Computed properties of Hf2Ta5 (I4/mmm)

Hf2Ta5 was derived from Ti2Ta5 (I4/mmm) by replacing Ti by Hf.

The geometry is from r2SCAN (VASP, 450 eV cutoff) under symmetry constraints. Values from PBEsol (VASP) and the machine-learned potential MACE-MPA-0 follow a separate relaxation.

Computing times, on virtual CPUs of a shared Intel Xeon server
Method | k-points | One run
r2SCAN (VASP) | 12×12×12 | 3.9 min on 4 CPUs
PBEsol (VASP) | 12×12×12 | 3.9 min on 2 CPUs
r2SCAN+rVV10 (VASP) | 12×12×12 | 10 min on 2 CPUs
MACE-MPA-0 | n/a | under 1 s on 1 CPU
One run is the wall time to compute the 7-atom cell from scratch, at fixed geometry with those k-points, plus any analysis of its bands, orbitals and charges, which differs between methods.

The density of states is a broadened average over interpolated bands, and can be 20% or more from the value at the Fermi level itself.

The crystal is tetragonal (I4/mmm). Its primitive cell in extended XYZ format, in Å:
7
Lattice="0 -3.338 0 0 0 -3.338 12.1075 -1.669 1.669" pbc="T T T"
Hf 5.01 -1.669 -1.669
Hf 7.098 -3.338 0
Ta 0 0 0
Ta 8.911 -1.669 -1.669
Ta 3.196 -3.338 0
Ta 1.644 -1.669 -1.669
Ta 10.463 -3.338 0

Method | Formation energy (eV/atom) | Volume per atom (Å³) | Bulk modulus (GPa) | Density of states at E_F (states/eV per atom)
r2SCAN | 0.073 | 19.27 | n/a | 1.41
PBEsol | 0.064 | 18.72 | n/a | 1.45
MACE-MPA-0 | 0.051 | 19.40 | 150 | n/a

It has no band gap in r2SCAN, and the states at the Fermi level are mainly Ta d and Hf d.

At 0 K, MACE-MPA-0 finds no imaginary vibration in a supercell of 28 atoms. In r2SCAN it is unstable against its elements.